Monoclinic ZnCdPb4O6 from first principles

This crystal was modelled from CdSn2O3 (Cm; itself made from SnO by substitution) by replacing 50% of the Cd by Zn in an ordered pattern, then replacing Sn by Pb.

How was it computed?
VASP relaxed the cell in PBE, with PBE PAW potentials (O, Zn, Cd, Pb_d), a 520 eV cutoff, Gaussian smearing of 0.1 eV. That geometry also served for the hybrid HSE06@PBE (GPAW).

Computing times, on virtual CPUs of a shared server
Method | k-points | One run
PBE (VASP) | 7×7×4 | not given
HSE06@PBE (GPAW) | 4×4×2 | 12 min on 8 CPUs
One run is the wall time to compute the 12-atom cell from scratch, at fixed geometry with those k-points, plus any analysis of its bands, orbitals and charges, which differs between methods.

An atom moved by 0.9 Å as the cell relaxed, so its bonds may not be those that it was built with. The cell's proportions changed by 47% as it relaxed. Spin-orbit coupling is left out of the properties listed below, though the crystal holds Pb.

Where are the atoms?
The crystal is monoclinic (Cm). Its primitive cell in POSCAR format:
ZnCdPb4O6
1.0
6.0798 -2.9038 0.0471
6.0798 2.9038 0.0471
-1.7242 0 7.4903
O Zn Cd Pb
6 1 1 4
Direct
0.9929 0.5111 0.0093
0.5111 0.9929 0.0093
0.3235 0.814 0.6754
0.814 0.3235 0.6754
0.6646 0.1548 0.336
0.1548 0.6646 0.336
0.8088 0.8088 0.1964
0.121 0.121 0.8951
0.4043 0.4043 0.0963
0.4132 0.4132 0.5797
0.7262 0.7262 0.7548
0.0656 0.0656 0.436

What does the calculation predict?
Method | Band gap (eV) | Formation energy (eV/atom) | Volume per atom (Å³) | Harmonic-mean electron mass (m_e)
PBE | 1.44 | −1.044 | 22.08 | 0.906
HSE06@PBE | 2.62 | n/a | n/a | n/a

In PBE the gap is indirect; the valence edge is mainly O p. Local-orbital PBEsol in the program SIESTA has no result, as it relaxes the crystal to another structure. The machine-learned potential MACE-MPA-0 has no result, as it relaxes the parent to another structure.